Relaxed structures: Zr3Ta2C5

Films of Zr3Ta2C5 with (100) faces were cut to different thicknesses. Each has the bulk's composition, and bare surfaces. Indices refer to the conventional cell of the ordered crystal (C2/m). On the cubic axes of the simpler crystal in which Zr and Ta aren't told apart, (100) is of the type {211}. The in-plane lattice was held at the bulk's, and all atoms relaxed.

Zr3Ta2C5 (C2/m), relaxed in PBEsol:
{"group": "C2/m", "cell": {"a": 10.739, "b": 3.225, "c": 7.915, "beta": 119.6}, "sites": [["C", "2d", 0, 0.5, 0.5], ["C", "4i", 0.1079, 0, 0.9033], ["C", "4i", 0.2051, 0.5, 0.2958], ["Ta", "4i", 0.1985, 0.5, 0.7992], ["Zr", "2b", 0, 0.5, 0], ["Zr", "4i", 0.0996, 0, 0.3974]]}

The (100) surface of Zr3Ta2C5 (C2/m), 4.7 Å film, relaxed in r2SCAN:
10
Lattice="3.2479 0 0 0 7.9724 0 0 0 16.8305" pbc="T T F"
C 0 4.008 6.611
Ta 0 7.958 6.93
Zr 1.624 2.793 7.106
C 1.624 6.852 7.547
C 0 1.316 8.415
Zr 0 5.302 8.415
C 1.624 3.752 9.284
Zr 1.624 7.811 9.724
Ta 0 2.646 9.9
C 0 6.596 10.22

The (100) surface of Zr3Ta2C5 (C2/m), 4.7 Å film, relaxed in PBEsol:
10
Lattice="3.2248 0 0 0 7.9154 0 0 0 16.8305" pbc="T T F"
C 0 3.969 6.623
Ta 0 7.896 6.912
Zr 1.612 2.742 7.165
C 1.612 6.781 7.543
C 0 1.306 8.415
Zr 0 5.264 8.415
C 1.612 3.747 9.288
Zr 1.612 7.786 9.665
Ta 0 2.632 9.919
C 0 6.559 10.207

The (100) surface of Zr3Ta2C5 (C2/m), 9.3 Å film, relaxed in r2SCAN:
20
Lattice="3.2479 0 0 0 7.9724 0 0 0 21.4997" pbc="T T F"
C 0 3.935 6.692
Ta 0 0.036 6.795
Zr 1.624 2.761 7.382
C 1.624 6.859 7.351
Zr 0 5.272 8.316
C 0 1.286 8.39
C 1.624 3.956 9.378
Zr 1.624 7.945 9.388
Ta 0 2.668 10.318
C 0 6.543 10.35
C 1.624 1.391 11.15
Ta 1.624 5.265 11.182
C 0 3.978 12.122
Zr 0 7.961 12.112
C 1.624 6.648 13.11
Zr 1.624 2.662 13.184
C 0 1.075 14.148
Zr 0 5.173 14.118
Ta 1.624 7.897 14.704
C 1.624 3.999 14.808

The (100) surface of Zr3Ta2C5 (C2/m), 9.3 Å film, relaxed in PBEsol:
20
Lattice="3.2248 0 0 0 7.9154 0 0 0 21.4997" pbc="T T F"
C 0 3.904 6.699
Ta 0 0.027 6.816
Zr 1.612 2.729 7.438
C 1.612 6.785 7.376
C 0 1.291 8.41
Zr 0 5.247 8.354
C 1.612 3.924 9.378
Zr 1.612 7.887 9.401
Ta 0 2.65 10.314
C 0 6.5 10.344
C 1.612 1.377 11.156
Ta 1.612 5.227 11.186
C 0 3.953 12.122
Zr 0 7.906 12.099
Zr 1.612 2.63 13.146
C 1.612 6.586 13.09
C 0 1.092 14.124
Zr 0 5.148 14.062
Ta 1.612 7.85 14.683
C 1.612 3.973 14.8

The (100) surface of Zr3Ta2C5 (C2/m), 14.0 Å film, relaxed in r2SCAN:
30
Lattice="3.2479 0 0 0 7.9724 0 0 0 26.1689" pbc="T T F"
C 0 3.946 6.655
Ta 0 0.05 6.792
Zr 1.624 2.768 7.333
C 1.624 6.862 7.351
Zr 0 5.286 8.289
C 0 1.293 8.396
C 1.624 3.953 9.349
Zr 1.624 7.941 9.403
Ta 0 2.651 10.232
C 0 6.546 10.332
Ta 1.624 5.263 11.137
C 1.624 1.381 11.16
C 0 3.97 12.063
Zr 0 7.962 12.188
Zr 1.624 2.632 13.084
C 1.624 6.618 13.084
Zr 0 5.274 13.981
C 0 1.293 14.106
Ta 1.624 0.001 15.032
C 1.624 3.882 15.009
C 0 6.69 15.837
Ta 0 2.612 15.937
C 1.624 1.31 16.819
Zr 1.624 5.295 16.766
C 0 3.97 17.773
Zr 0 7.95 17.88
Zr 1.624 2.495 18.836
C 1.624 6.374 18.818
Ta 0 5.214 19.377
C 0 1.318 19.514

The (100) surface of Zr3Ta2C5 (C2/m), 14.0 Å film, relaxed in PBEsol:
30
Lattice="3.2248 0 0 0 7.9154 0 0 0 26.1689" pbc="T T F"
C 0 3.919 6.686
Ta 0 0.042 6.823
Zr 1.612 2.736 7.409
C 1.612 6.792 7.39
Zr 0 5.259 8.345
C 0 1.295 8.424
C 1.612 3.929 9.371
Zr 1.612 7.887 9.425
Ta 0 2.641 10.257
C 0 6.508 10.346
C 1.612 1.37 11.175
Ta 1.612 5.234 11.169
C 0 3.944 12.078
Zr 0 7.91 12.186
Zr 1.612 2.613 13.084
C 1.612 6.571 13.084
Zr 0 5.232 13.982
C 0 1.282 14.091
C 1.612 3.855 14.994
Ta 1.612 7.907 14.999
C 0 6.633 15.823
Ta 0 2.585 15.911
Zr 1.612 5.254 16.744
C 1.612 1.297 16.797
C 0 3.931 17.745
Zr 0 7.882 17.824
Zr 1.612 2.49 18.76
C 1.612 6.349 18.778
Ta 0 5.184 19.346
C 0 1.307 19.483

The (100) surface of Zr3Ta2C5 (C2/m), 18.7 Å film, relaxed in r2SCAN:
40
Lattice="3.2479 0 0 0 7.9724 0 0 0 30.8381" pbc="T T F"
C 0 3.944 6.639
Ta 0 0.044 6.774
Zr 1.624 2.76 7.309
C 1.624 6.859 7.332
Zr 0 5.275 8.271
C 0 1.29 8.378
C 1.624 3.949 9.333
Zr 1.624 7.936 9.385
Ta 0 2.645 10.21
C 0 6.544 10.315
C 1.624 1.378 11.137
Ta 1.624 5.26 11.136
C 0 3.975 12.042
Zr 0 7.963 12.159
Zr 1.624 2.637 13.053
C 1.624 6.611 13.07
Zr 0 5.272 13.995
C 0 1.286 14.085
C 1.624 3.89 14.993
Ta 1.624 7.947 14.954
C 0 6.675 15.845
Ta 0 2.618 15.884
C 1.624 1.308 16.753
Zr 1.624 5.293 16.843
C 0 3.954 17.768
Zr 0 7.928 17.785
Zr 1.624 2.603 18.679
C 1.624 6.59 18.796
C 0 1.215 19.701
Ta 0 5.306 19.702
C 1.624 4.022 20.523
Ta 1.624 7.921 20.628
Zr 0 2.63 21.453
C 0 6.617 21.505
C 1.624 1.303 22.46
Zr 1.624 5.291 22.567
C 0 3.707 23.506
Zr 0 7.805 23.529
Ta 1.624 2.549 24.064
C 1.624 6.622 24.199

The (100) surface of Zr3Ta2C5 (C2/m), 18.7 Å film, relaxed in PBEsol:
40
Lattice="3.2248 0 0 0 7.9154 0 0 0 30.8381" pbc="T T F"
C 0 3.917 6.69
Ta 0 0.033 6.825
Zr 1.612 2.73 7.408
C 1.612 6.786 7.392
C 0 1.29 8.423
Zr 0 5.25 8.351
C 1.612 3.924 9.372
Zr 1.612 7.884 9.426
Ta 0 2.636 10.261
C 0 6.505 10.347
C 1.612 1.369 11.173
Ta 1.612 5.231 11.182
C 0 3.948 12.077
Zr 0 7.91 12.174
Zr 1.612 2.617 13.074
C 1.612 6.566 13.087
Zr 0 5.231 14.005
C 0 1.279 14.092
Ta 1.612 7.887 14.946
C 1.612 3.866 14.999
C 0 6.624 15.84
Ta 0 2.603 15.892
C 1.612 1.296 16.746
Zr 1.612 5.259 16.833
C 0 3.924 17.751
Zr 0 7.873 17.764
Zr 1.612 2.58 18.664
C 1.612 6.542 18.761
C 0 1.206 19.665
Ta 0 5.259 19.656
C 1.612 3.985 20.491
Ta 1.612 7.854 20.577
Zr 0 2.606 21.412
C 0 6.566 21.466
C 1.612 1.285 22.415
Zr 1.612 5.24 22.487
C 0 3.704 23.446
Zr 0 7.76 23.43
Ta 1.612 2.542 24.013
C 1.612 6.573 24.148
